Trigonal Mo3ZrSe8 from first principles

This crystal was built from Hf3ZrSe8 (P-3m1; itself made from HfSe2 by substitution) by replacing Hf by Mo.

Method
Our DFT code relaxed the cell in r2SCAN+rVV10, with our DFT code's soft PAW datasets, plane waves to 500 eV, Gaussian smearing of 0.1 eV. That geometry also served for the hybrid HSE06 (our DFT code). A copy was also relaxed with rVV10 (VASP).

Computing times, on virtual CPUs of a shared Intel Xeon server
Method | k-points | One run
r2SCAN+rVV10 (our DFT code) | 10×10×2 | 98 s on 1 CPU
rVV10 (VASP) | 10×10×2 | not given
r2SCAN (our DFT code) | 10×10×2 | 64 s on 2 CPUs
HSE06 (our DFT code) | 10×10×2 | 77 s on 12 CPUs
PBEsol+DMFT (w2dynamics) | 12×12×2 | not given
One run is the wall time to compute the 12-atom cell from scratch, at fixed geometry with those k-points, plus any analysis of its bands, orbitals and charges, which differs between methods. DMFT's k-points and times are for primitive cells, which can have fewer atoms, and one run covers its bands and all the iterations of its loop.

A machine-learned potential finds that this structure, once disturbed, distorts and gains at least 105 meV per atom. HSE06 tends to make a metal's bands too wide and its moments too large, so a GGA is often nearer to measurement. The density of states is a broadened average over interpolated bands, and can be 20% or more from the value at the Fermi level itself.

Structure
{"space_group": "P-3m1 (No. 164)", "abc_angstrom": [3.459, 3.459, 24.872], "angles": [90, 90, 120], "sites": [["Se", "2d", 0.6667, 0.3333, 0.1835], ["Se", "2d", 0.3333, 0.6667, 0.0645], ["Se", "2d", 0.6667, 0.3333, 0.4308], ["Se", "2d", 0.3333, 0.6667, 0.3126], ["Zr", "1b", 0, 0, 0.5], ["Mo", "1a", 0, 0, 0], ["Mo", "2c", 0, 0, 0.248]]}

Properties
Formation energy (eV/atom): r2SCAN+rVV10 gives −0.697, rVV10 gives −0.544
Volume per atom (Å³): r2SCAN+rVV10 gives 21.47, rVV10 gives 22.25
Density of states within 0.4 eV of E_F (states/eV per atom): r2SCAN+rVV10 gives 0.55, HSE06 gives 0.38, rVV10 gives 0.65

It has no band gap in r2SCAN+rVV10, and the states at the Fermi level are mainly Mo d and Se p. It has none in HSE06 either. Dynamical mean-field theory (PBEsol+DMFT in w2dynamics; U = 3.2 eV and J = 0.53 eV on Mo d; a static U of 3 eV on Se p) describes the paramagnet at 600 K. Such results depend on U and J, and some true Mott insulators stay metals. The paramagnet is a Fermi liquid. It has a mass enhancement of 1.1 and no large unscreened d moment.